Crystal record: SiGeC4As8 (P-43m)

SiGeC4As8 was built from SiC2N4 (Pn-3m) by replacing 50% of the Si by Ge in an ordered pattern, then replacing N by As.

Method
Structure relaxed by PBE in the program VASP. Relaxed separately: the machine-learned potential PET-OMAD-S.

Computing times, on virtual CPUs of a shared server
Method | k-points | One run
PBE (VASP) | 4×4×4 | 4.9 min on 2 CPUs
r2SCAN (VASP) | 4×4×4 | 22 min on 4 CPUs
HSE06 (VASP) | 2×2×2 | 3.8 min on 4 CPUs
PET-OMAD-S | n/a | under 1 s on 1 CPU
One run is the wall time to compute the 14-atom cell from scratch, at fixed geometry with those k-points, plus any analysis of its bands, orbitals and charges, which differs between methods.

A machine-learned potential finds that this structure, once disturbed, distorts and gains at least 677 meV per atom. The density of states is a broadened average over interpolated bands, and can be 20% or more from the value at the Fermi level itself. The formation energy's elemental references include diamond-cubic C.

Properties
Property | PBE | PET-OMAD-S
Formation energy (eV/atom) | 1.543 | 1.753
Volume per atom (Å³) | 74.07 | 69.95
Density of states within 0.4 eV of E_F (states/eV per atom) | 0.82 | n/a

It has no band gap in PBE, and the states at the Fermi level are mainly As p.

Stability
At 0 K, PET-OMAD-S finds it unstable, with imaginary vibration at the zone centre (down to 168i cm⁻¹). In PBE it is unstable against its elements.

Structure
The crystal is cubic (P-43m). Its primitive cell in extended XYZ format, in Å:
14
Lattice="10.1218 0 0 0 10.1218 0 0 0 10.1218" pbc="T T T"
C 7.625 2.497 2.497
C 2.497 2.497 7.625
C 7.625 7.625 7.625
C 2.497 7.625 2.497
As 1.473 8.649 1.473
As 6.612 6.612 6.612
As 8.649 8.649 8.649
As 3.51 6.612 3.51
As 3.51 3.51 6.612
As 6.612 3.51 3.51
As 1.473 1.473 8.649
As 8.649 1.473 1.473
Ge 5.061 5.061 5.061
Si 0 0 0